Cubic Ta4Al3Ru from first principles

Ta4Al3Ru was modelled from ScRu (Pm-3m) by replacing 75% of the Ru by Al in an ordered pattern, then replacing Sc by Ta.

How was it computed?
The geometry is from PBEsol (420 eV cutoff) under symmetry constraints. Values from the machine-learned potential PET-OMat-S follow a separate relaxation.

Computing times, on virtual CPUs of a shared Intel Xeon (Granite Rapids) server
Method | k-points | One run
PBEsol | 8×8×8 | 33 s on 1 CPU
r2SCAN | 8×8×8 | 26 s on 1 CPU
PET-OMat-S | n/a | under 1 s on 1 CPU
One run is the wall time to compute the 8-atom cell from scratch, at fixed geometry with those k-points, plus any analysis of its bands, orbitals and charges, which differs between methods.

A machine-learned potential finds that this structure, once disturbed, distorts and gains at least 249 meV per atom. The density of states is a broadened average over interpolated bands, and can be 20% or more from the value at the Fermi level itself.

What does the calculation predict?
Property | PBEsol | PET-OMat-S
Formation energy (eV/atom) | 0.030 | 0.032
Volume per atom (Å³) | 16.03 | 16.58
Density of states at E_F (states/eV per atom) | 0.92 | n/a
Highest phonon at Γ (cm⁻¹) | 321 | 301

It has no band gap in PBEsol, and the states at the Fermi level are mainly Ta d.

What is known of its stability?
At 0 K, PBEsol finds it unstable against strain. In PBEsol it is unstable against its elements.

Where are the atoms?
The crystal is cubic (Im-3m). Its primitive cell in extended XYZ format, in Å:
8
Lattice="4.4923 3.1766 0 0 -3.1766 -4.4923 -4.4923 3.1766 0" pbc="T T T"
Ta 2.246 1.588 0
Ta 0 1.588 -2.246
Ta -2.246 1.588 0
Ta 0 -1.588 -2.246
Al 0 0 0
Al -2.246 0 -2.246
Al 0 3.177 0
Ru 2.246 0 -2.246